Monoclinic Mg2SnSiN4 from first principles

Mg2SnSiN4 was modelled from MgGeN2 (Cm) by replacing Ge by Sn, then making a 1 + 1 superlattice of Sn and Si (100) planes ({111} on the underlying cubic axes).

How was it computed?
VASP relaxed the cell in HSE06, with PBE PAW potentials (N, Mg, Si, Sn_d), a 520 eV cutoff, Gaussian smearing of 0.02 eV, 25% exact exchange screened at 0.2 1/Å, and energies, forces and stresses corrected to twice the k-points along each axis by r2SCAN's change. A copy was also relaxed with r2SCAN (VASP).

Computing times, on virtual CPUs of a shared Intel Xeon server
Method | k-points | One run
HSE06 (VASP) | 5×5×3 | 5.4 min on 16 CPUs
r2SCAN (VASP) | 7×7×4 | 3.3 min on 1 CPU
SCAN (VASP) | 7×7×4 | 4.1 min on 1 CPU
DSH (VASP) | 4×4×2 | 3 min on 4 CPUs
One run is the wall time to compute the 8-atom cell from scratch, at fixed geometry with those k-points, plus any analysis of its bands, orbitals and charges, which differs between methods. One run of DSH (VASP) leaves out the run for its permittivity. Semilocal runs correct the energies, forces and stresses of HSE06 (VASP) for a coarse k-mesh, and a single run's time leaves them out.

The HSE06 k-mesh is coarse, which can put its gap about 0.05 eV off.

Where are the atoms?
The crystal is monoclinic (Cm). Its primitive cell in JSON:
{"lattice_angstrom": [[0.0, 3.2089, 0.0], [0.9249, 1.6045, 5.2843], [5.7738, 0.0, -0.0381]], "species": ["N", "N", "N", "N", "Mg", "Mg", "Si", "Sn"], "fractional": [[0.8063, 0.3874, 0.926], [0.5615, 0.877, 0.2257], [0.3373, 0.3254, 0.437], [0.0519, 0.8961, 0.6471], [0.0022, 0.9955, 0.0154], [0.7534, 0.4932, 0.2468], [0.5001, 0.9997, 0.4768], [0.2507, 0.4987, 0.7252]]}

What does the calculation predict?
Property | Method and value
Band gap (eV) | HSE06 gives 2.64, r2SCAN gives 1.80
Formation energy (eV/atom) | HSE06 gives −0.700, r2SCAN gives −0.827
Volume per atom (Å³) | HSE06 gives 12.25, r2SCAN gives 12.32

In HSE06 the gap is indirect.

What is known of its stability?
At 0 K, the machine-learned potential PET-OMAD-S+D3(BJ) finds no imaginary vibration in a supercell of 16 atoms.